Relaxed structures: AuCu5

Films of AuCu5 with (001) faces were cut to different thicknesses. Each has the bulk's composition, and bare surfaces. Indices refer to the conventional cell of the ordered crystal (P2/m). On the cubic axes of the simpler crystal in which Cu and Au aren't told apart, (001) is of the type {111}. The in-plane lattice was held at the bulk's, and all atoms relaxed.

AuCu5 (P2/m), relaxed in PBE:
{"group": "P2/m", "cell": {"a": 4.535, "b": 2.711, "c": 6.405, "beta": 91.11}, "sites": [["Au", "1e", 0.5, 0.5, 0], ["Cu", "1a", 0, 0, 0], ["Cu", "2m", 0.3269, 0, 0.6532], ["Cu", "2n", 0.1606, 0.5, 0.3382]]}

The (001) surface of AuCu5 (P2/m), 6.4 Å film, relaxed in PBE:
6
Lattice="2.7109 0 0 0 4.5349 0 0 0 17.4559" pbc="T T F"
Cu 0 1.402 6.534
Cu 1.355 3.754 6.59
Au 1.355 2.162 8.728
Cu 0 4.429 8.728
Cu 1.355 0.569 10.866
Cu 0 2.921 10.922

The (001) surface of AuCu5 (P2/m), 12.8 Å film, relaxed in PBE:
12
Lattice="2.7109 0 0 0 4.5349 0 0 0 23.8782" pbc="T T F"
Cu 0 1.412 6.542
Cu 1.355 3.763 6.601
Au 1.355 2.169 8.745
Cu 0 4.435 8.748
Cu 1.355 0.588 10.901
Cu 0 2.912 10.961
Cu 0 1.306 12.917
Cu 1.355 3.629 12.977
Au 1.355 2.048 15.133
Cu 0 4.317 15.13
Cu 1.355 0.454 17.278
Cu 0 2.806 17.336

The (001) surface of AuCu5 (P2/m), 19.3 Å film, relaxed in PBE:
18
Lattice="2.7109 0 0 0 4.5349 0 0 0 30.3005" pbc="T T F"
Cu 0 1.414 6.554
Cu 1.355 3.767 6.615
Au 1.355 2.165 8.755
Cu 0 4.432 8.76
Cu 1.355 0.594 10.914
Cu 0 2.92 10.969
Cu 0 1.313 12.93
Cu 1.355 3.635 12.987
Au 1.355 2.056 15.15
Cu 0 4.323 15.15
Cu 1.355 0.476 17.314
Cu 0 2.799 17.371
Cu 0 1.191 19.332
Cu 1.355 3.517 19.386
Au 1.355 1.946 21.546
Cu 0 4.214 21.54
Cu 1.355 0.345 23.685
Cu 0 2.697 23.747
